Relaxed structures: HfTiZnIn

Biaxial strain was applied to HfTiZnIn in the (001) plane. Positive strain is tensile. The atoms and the rest of the lattice relaxed, so that the only stress is the imposed one.

HfTiZnIn (P4mm), relaxed in r2SCAN+SOC (our DFT code):
{"group": "P4mm", "cell": {"a": 2.988, "c": 8.197}, "sites": [["Hf", "1a", 0, 0, 0.0003], ["In", "1b", 0.5, 0.5, 0.7156], ["Ti", "1a", 0, 0, 0.4523], ["Zn", "1b", 0.5, 0.5, 0.237]]}

HfTiZnIn (P4mm), relaxed in MS-B86bl (VASP):
{"group": "P4mm", "cell": {"a": 2.988, "c": 8.208}, "sites": [["Hf", "1a", 0, 0, 0], ["In", "1b", 0.5, 0.5, 0.7172], ["Ti", "1a", 0, 0, 0.4535], ["Zn", "1b", 0.5, 0.5, 0.2344]]}

HfTiZnIn (P4mm), relaxed in rev-vdW-DF2 (CP2K):
{"group": "P4mm", "cell": {"a": 2.993, "c": 8.244}, "sites": [["Hf", "1a", 0, 0, 0.0004], ["In", "1b", 0.5, 0.5, 0.7153], ["Ti", "1a", 0, 0, 0.4519], ["Zn", "1b", 0.5, 0.5, 0.2376]]}

HfTiZnIn (P4mm), -1.2% biaxial strain in the (001) plane, relaxed in r2SCAN (our DFT code):
{"group": "P4mm", "cell": {"a": 2.953, "c": 8.315}, "sites": [["Hf", "1a", 0, 0, 0.0003], ["In", "1b", 0.5, 0.5, 0.7157], ["Ti", "1a", 0, 0, 0.452], ["Zn", "1b", 0.5, 0.5, 0.2372]]}

HfTiZnIn (P4mm), -1.2% biaxial strain in the (001) plane, relaxed in PBEsol (our DFT code):
{"group": "P4mm", "cell": {"a": 2.919, "c": 8.281}, "sites": [["Hf", "1a", 0, 0, 0.0002], ["In", "1b", 0.5, 0.5, 0.7155], ["Ti", "1a", 0, 0, 0.452], ["Zn", "1b", 0.5, 0.5, 0.2376]]}

HfTiZnIn (P4mm), -1.2% biaxial strain in the (001) plane, relaxed in LDA (GPAW):
{"group": "P4mm", "cell": {"a": 2.883, "c": 8.178}, "sites": [["Hf", "1a", 0, 0, 0.0003], ["In", "1b", 0.5, 0.5, 0.7154], ["Ti", "1a", 0, 0, 0.4518], ["Zn", "1b", 0.5, 0.5, 0.2377]]}

HfTiZnIn (P4mm), -1.2% biaxial strain in the (001) plane, relaxed in r2SCAN+SOC (our DFT code):
{"group": "P4mm", "cell": {"a": 2.952, "c": 8.308}, "sites": [["Hf", "1a", 0, 0, 0.0004], ["In", "1b", 0.5, 0.5, 0.7158], ["Ti", "1a", 0, 0, 0.452], ["Zn", "1b", 0.5, 0.5, 0.2371]]}

HfTiZnIn (P4mm), -1.2% biaxial strain in the (001) plane, relaxed in MS-B86bl (VASP):
{"group": "P4mm", "cell": {"a": 2.952, "c": 8.321}, "sites": [["Hf", "1a", 0, 0, 0.9998], ["In", "1b", 0.5, 0.5, 0.7168], ["Ti", "1a", 0, 0, 0.4528], ["Zn", "1b", 0.5, 0.5, 0.2358]]}

HfTiZnIn (P4mm), -1.2% biaxial strain in the (001) plane, relaxed in HSE06 (our DFT code):
{"group": "P4mm", "cell": {"a": 2.977, "c": 8.319}, "sites": [["Hf", "1a", 0, 0, 0.9974], ["In", "1b", 0.5, 0.5, 0.715], ["Ti", "1a", 0, 0, 0.4549], ["Zn", "1b", 0.5, 0.5, 0.238]]}

HfTiZnIn (P4mm), -1.2% biaxial strain in the (001) plane, relaxed in rev-vdW-DF2 (CP2K):
{"group": "P4mm", "cell": {"a": 2.957, "c": 8.349}, "sites": [["Hf", "1a", 0, 0, 0.0001], ["In", "1b", 0.5, 0.5, 0.7156], ["Ti", "1a", 0, 0, 0.452], ["Zn", "1b", 0.5, 0.5, 0.2375]]}

HfTiZnIn (P4mm), +1.2% biaxial strain in the (001) plane, relaxed in r2SCAN (our DFT code):
{"group": "P4mm", "cell": {"a": 3.024, "c": 8.067}, "sites": [["Hf", "1a", 0, 0, 0.9997], ["In", "1b", 0.5, 0.5, 0.715], ["Ti", "1a", 0, 0, 0.4533], ["Zn", "1b", 0.5, 0.5, 0.2372]]}

HfTiZnIn (P4mm), +1.2% biaxial strain in the (001) plane, relaxed in PBEsol (our DFT code):
{"group": "P4mm", "cell": {"a": 2.99, "c": 8.058}, "sites": [["Hf", "1a", 0, 0, 0.0003], ["In", "1b", 0.5, 0.5, 0.715], ["Ti", "1a", 0, 0, 0.4523], ["Zn", "1b", 0.5, 0.5, 0.2375]]}

HfTiZnIn (P4mm), +1.2% biaxial strain in the (001) plane, relaxed in LDA (GPAW):
{"group": "P4mm", "cell": {"a": 2.953, "c": 7.961}, "sites": [["Hf", "1a", 0, 0, 0.0008], ["In", "1b", 0.5, 0.5, 0.715], ["Ti", "1a", 0, 0, 0.4518], ["Zn", "1b", 0.5, 0.5, 0.2376]]}

HfTiZnIn (P4mm), +1.2% biaxial strain in the (001) plane, relaxed in r2SCAN+SOC (our DFT code):
{"group": "P4mm", "cell": {"a": 3.023, "c": 8.06}, "sites": [["Hf", "1a", 0, 0, 0.9996], ["In", "1b", 0.5, 0.5, 0.7152], ["Ti", "1a", 0, 0, 0.4534], ["Zn", "1b", 0.5, 0.5, 0.2371]]}

HfTiZnIn (P4mm), +1.2% biaxial strain in the (001) plane, relaxed in MS-B86bl (VASP):
{"group": "P4mm", "cell": {"a": 3.024, "c": 8.049}, "sites": [["Hf", "1a", 0, 0, 0.9987], ["In", "1b", 0.5, 0.5, 0.716], ["Ti", "1a", 0, 0, 0.4542], ["Zn", "1b", 0.5, 0.5, 0.2363]]}

HfTiZnIn (P4mm), +1.2% biaxial strain in the (001) plane, relaxed in HSE06 (our DFT code):
{"group": "P4mm", "cell": {"a": 3.049, "c": 8.016}, "sites": [["Hf", "1a", 0, 0, 0.9961], ["In", "1b", 0.5, 0.5, 0.7139], ["Ti", "1a", 0, 0, 0.4573], ["Zn", "1b", 0.5, 0.5, 0.238]]}

HfTiZnIn (P4mm), +1.2% biaxial strain in the (001) plane, relaxed in rev-vdW-DF2 (CP2K):
{"group": "P4mm", "cell": {"a": 3.028, "c": 8.115}, "sites": [["Hf", "1a", 0, 0, 0.0002], ["In", "1b", 0.5, 0.5, 0.7153], ["Ti", "1a", 0, 0, 0.4528], ["Zn", "1b", 0.5, 0.5, 0.2368]]}

HfTiZnIn (P4mm), +2.4% biaxial strain in the (001) plane, relaxed in r2SCAN (our DFT code):
{"group": "P4mm", "cell": {"a": 3.06, "c": 7.905}, "sites": [["Hf", "1a", 0, 0, 0.9985], ["In", "1b", 0.5, 0.5, 0.7144], ["Ti", "1a", 0, 0, 0.4548], ["Zn", "1b", 0.5, 0.5, 0.2375]]}

HfTiZnIn (P4mm), +2.4% biaxial strain in the (001) plane, relaxed in PBEsol (our DFT code):
{"group": "P4mm", "cell": {"a": 3.026, "c": 7.883}, "sites": [["Hf", "1a", 0, 0, 0.999], ["In", "1b", 0.5, 0.5, 0.7144], ["Ti", "1a", 0, 0, 0.4541], ["Zn", "1b", 0.5, 0.5, 0.2377]]}

HfTiZnIn (P4mm), +2.4% biaxial strain in the (001) plane, relaxed in LDA (GPAW):
{"group": "P4mm", "cell": {"a": 2.988, "c": 7.789}, "sites": [["Hf", "1a", 0, 0, 0.9993], ["In", "1b", 0.5, 0.5, 0.7144], ["Ti", "1a", 0, 0, 0.4537], ["Zn", "1b", 0.5, 0.5, 0.2378]]}

HfTiZnIn (P4mm), +2.4% biaxial strain in the (001) plane, relaxed in r2SCAN+SOC (our DFT code):
{"group": "P4mm", "cell": {"a": 3.059, "c": 7.896}, "sites": [["Hf", "1a", 0, 0, 0.9984], ["In", "1b", 0.5, 0.5, 0.7146], ["Ti", "1a", 0, 0, 0.4549], ["Zn", "1b", 0.5, 0.5, 0.2373]]}

HfTiZnIn (P4mm), +2.4% biaxial strain in the (001) plane, relaxed in MS-B86bl (VASP):
{"group": "P4mm", "cell": {"a": 3.059, "c": 7.919}, "sites": [["Hf", "1a", 0, 0, 0.998], ["In", "1b", 0.5, 0.5, 0.7155], ["Ti", "1a", 0, 0, 0.4552], ["Zn", "1b", 0.5, 0.5, 0.2364]]}

HfTiZnIn (P4mm), +2.4% biaxial strain in the (001) plane, relaxed in HSE06 (our DFT code):
{"group": "P4mm", "cell": {"a": 3.085, "c": 7.837}, "sites": [["Hf", "1a", 0, 0, 0.9961], ["In", "1b", 0.5, 0.5, 0.7132], ["Ti", "1a", 0, 0, 0.4577], ["Zn", "1b", 0.5, 0.5, 0.2382]]}

HfTiZnIn (P4mm), +2.4% biaxial strain in the (001) plane, relaxed in rev-vdW-DF2 (CP2K):
{"group": "P4mm", "cell": {"a": 3.064, "c": 7.947}, "sites": [["Hf", "1a", 0, 0, 0.999], ["In", "1b", 0.5, 0.5, 0.7147], ["Ti", "1a", 0, 0, 0.4544], ["Zn", "1b", 0.5, 0.5, 0.2371]]}

HfTiZnIn (P4mm), +2.4% biaxial strain in the (001) plane, other dimensions held, relaxed in r2SCAN (our DFT code):
{"group": "P4mm", "cell": {"a": 3.06, "c": 8.204}, "sites": [["Hf", "1a", 0, 0, 0.0002], ["In", "1b", 0.5, 0.5, 0.7153], ["Ti", "1a", 0, 0, 0.4529], ["Zn", "1b", 0.5, 0.5, 0.2367]]}

HfTiZnIn (P4mm), +2.4% biaxial strain in the (001) plane, other dimensions held, relaxed in PBEsol (our DFT code):
{"group": "P4mm", "cell": {"a": 3.026, "c": 8.18}, "sites": [["Hf", "1a", 0, 0, 0.0009], ["In", "1b", 0.5, 0.5, 0.7153], ["Ti", "1a", 0, 0, 0.4519], ["Zn", "1b", 0.5, 0.5, 0.2371]]}

HfTiZnIn (P4mm), +2.4% biaxial strain in the (001) plane, other dimensions held, relaxed in LDA (GPAW):
{"group": "P4mm", "cell": {"a": 2.988, "c": 8.078}, "sites": [["Hf", "1a", 0, 0, 0.0013], ["In", "1b", 0.5, 0.5, 0.7153], ["Ti", "1a", 0, 0, 0.4513], ["Zn", "1b", 0.5, 0.5, 0.2372]]}

HfTiZnIn (P4mm), +2.4% biaxial strain in the (001) plane, other dimensions held, relaxed in r2SCAN+SOC (our DFT code):
{"group": "P4mm", "cell": {"a": 3.059, "c": 8.198}, "sites": [["Hf", "1a", 0, 0, 0.0001], ["In", "1b", 0.5, 0.5, 0.7155], ["Ti", "1a", 0, 0, 0.4529], ["Zn", "1b", 0.5, 0.5, 0.2366]]}

HfTiZnIn (P4mm), +2.4% biaxial strain in the (001) plane, other dimensions held, relaxed in MS-B86bl (VASP):
{"group": "P4mm", "cell": {"a": 3.059, "c": 8.208}, "sites": [["Hf", "1a", 0, 0, 0.9998], ["In", "1b", 0.5, 0.5, 0.7171], ["Ti", "1a", 0, 0, 0.4541], ["Zn", "1b", 0.5, 0.5, 0.2342]]}

HfTiZnIn (P4mm), +2.4% biaxial strain in the (001) plane, other dimensions held, relaxed in HSE06 (our DFT code):
{"group": "P4mm", "cell": {"a": 3.085, "c": 8.16}, "sites": [["Hf", "1a", 0, 0, 0.996], ["In", "1b", 0.5, 0.5, 0.7143], ["Ti", "1a", 0, 0, 0.4575], ["Zn", "1b", 0.5, 0.5, 0.2374]]}

HfTiZnIn (P4mm), +2.4% biaxial strain in the (001) plane, other dimensions held, relaxed in rev-vdW-DF2 (CP2K):
{"group": "P4mm", "cell": {"a": 3.064, "c": 8.244}, "sites": [["Hf", "1a", 0, 0, 0.0006], ["In", "1b", 0.5, 0.5, 0.7152], ["Ti", "1a", 0, 0, 0.452], ["Zn", "1b", 0.5, 0.5, 0.2374]]}
